Relaxed structures from a DFT study of In2O3 (Ia-3) with Lu on 3.12% of the In sites (9.5×10²⁰ cm⁻³); periodic array of neutral dopants, site beside 6 O, at the undoped r2SCAN lattice

They can include metastable forms, forms that only their symmetry keeps from distorting, and reference structures, such as a clean host or a free molecule. Many lattices were held, and may come from another functional.

A doped cell (31 In, 1 Lu and 48 O atoms), relaxed in r2SCAN on the undoped crystal's lattice:
80
Lattice="10.1568 0 0 0 10.1568 0 0 0 10.1568" pbc="T T T"
Lu 0 0 0
In 5.078 0 0
In 0 5.078 0
In 5.078 5.078 0
In 7.611 7.271 0.005
In 2.546 7.954 0.004
O 3.655 1.34 0.972
O 6.499 3.738 0.97
O 1.421 6.422 0.97
O 8.714 8.809 0.975
O 9.182 1.443 1.348
O 0.972 3.655 1.34
O 6.046 6.498 1.344
O 4.115 8.732 1.341
O 6.422 0.97 1.421
O 3.738 4.11 1.423
O 8.816 6.042 1.425
O 1.348 9.182 1.443
In 5.077 2.539 2.196
In 10.153 7.611 2.203
In 7.954 0.004 2.546
In 2.196 5.077 2.539
In 7.274 5.076 2.54
In 2.886 10.152 2.546
In 10.152 2.546 2.886
In 5.08 7.617 2.883
O 1.34 0.972 3.655
O 4.11 1.423 3.738
O 6.047 3.654 3.738
O 8.813 4.111 3.659
O 3.738 6.047 3.654
O 0.97 6.499 3.738
O 9.186 8.736 3.735
O 6.418 9.187 3.658
O 8.732 1.341 4.115
O 1.423 3.738 4.11
O 6.503 6.419 4.11
O 3.659 8.813 4.111
In 0 0 5.078
In 5.078 0 5.078
In 2.539 2.196 5.077
In 7.617 2.883 5.08
In 0 5.078 5.078
In 5.078 5.078 5.078
In 2.54 7.274 5.076
In 7.618 7.96 5.08
O 6.498 1.344 6.046
O 3.654 3.738 6.047
O 8.734 6.419 6.047
O 1.425 8.816 6.042
O 0.97 1.421 6.422
O 9.187 3.658 6.418
O 4.11 6.503 6.419
O 6.047 8.734 6.419
O 3.738 0.97 6.499
O 6.419 4.11 6.503
O 1.344 6.046 6.498
O 8.816 9.184 6.502
In 5.076 2.54 7.274
In 0.005 7.611 7.271
In 7.271 0.005 7.611
In 2.883 5.08 7.617
In 7.96 5.08 7.618
In 2.203 10.153 7.611
In 0.004 2.546 7.954
In 5.08 7.618 7.96
O 8.809 0.975 8.714
O 1.341 4.115 8.732
O 6.419 6.047 8.734
O 3.735 9.186 8.736
O 6.042 1.425 8.816
O 4.111 3.659 8.813
O 9.184 6.502 8.816
O 0.975 8.714 8.809
O 1.443 1.348 9.182
O 8.736 3.735 9.186
O 3.658 6.418 9.187
O 6.502 8.816 9.184
In 7.611 2.203 10.153
In 2.546 2.886 10.152

A doped cell (31 In, 1 Lu and 48 O atoms), relaxed in r2SCAN on the undoped crystal's lattice:
80
Lattice="10.1568 0 0 0 10.1568 0 0 0 10.1568" pbc="T T T"
In 0.003 0.004 0.002
In 5.083 0.006 0.002
In 7.625 2.201 0.002
In 2.54 2.887 0
In 0.004 5.088 0.007
In 5.071 5.09 0.004
In 7.616 7.286 0.011
In 2.54 7.968 0.005
O 3.658 1.346 0.969
O 6.503 3.742 0.965
O 1.426 6.426 0.976
O 8.737 8.822 0.976
O 9.191 1.427 1.341
O 0.971 3.659 1.341
O 6.048 6.506 1.35
O 4.114 8.737 1.345
O 6.425 0.973 1.425
O 3.738 4.113 1.425
O 8.815 6.051 1.428
O 1.344 9.193 1.426
In 5.081 2.542 2.193
In 0.003 7.621 2.199
In 2.888 0.002 2.541
In 7.964 0.002 2.541
In 2.197 5.08 2.541
In 7.274 5.08 2.541
In 0.003 2.541 2.882
In 5.08 7.619 2.889
O 1.345 0.969 3.655
O 4.115 1.424 3.737
O 6.048 3.655 3.733
O 8.815 4.11 3.653
O 3.737 6.048 3.658
O 0.971 6.502 3.74
O 9.192 8.734 3.74
O 6.425 9.187 3.657
O 8.737 1.339 4.105
O 1.426 3.735 4.105
O 6.503 6.418 4.118
O 3.657 8.815 4.113
In 0.004 0.001 5.08
In 2.541 2.193 5.076
In 7.616 2.876 5.071
In 0.005 5.073 5.075
In 5.071 5.071 5.077
In 2.54 7.274 5.082
In 7.626 7.96 5.079
In 5.083 10.155 5.08
O 6.506 1.341 6.047
O 3.641 3.737 6.049
O 1.428 8.815 6.05
O 8.738 6.418 6.054
O 0.979 1.417 6.421
O 9.192 3.63 6.404
O 4.108 6.501 6.423
O 6.052 8.73 6.424
O 3.743 0.968 6.501
O 6.404 4.109 6.499
O 1.336 6.047 6.506
O 8.819 9.189 6.505
In 5.074 2.541 7.271
In 0.007 7.629 7.281
In 2.204 0.003 7.619
In 7.277 0.002 7.619
In 2.88 5.08 7.619
Lu 7.966 5.081 7.619
In 0.008 2.534 7.957
In 5.074 7.621 7.968
O 8.819 0.973 8.734
O 1.335 4.114 8.733
O 6.404 6.053 8.74
O 3.743 9.193 8.737
O 6.052 1.431 8.815
O 4.108 3.66 8.815
O 9.191 6.532 8.834
O 0.978 8.745 8.817
O 1.428 1.346 9.189
O 8.735 3.744 9.183
O 3.64 6.424 9.19
O 6.505 8.821 9.191
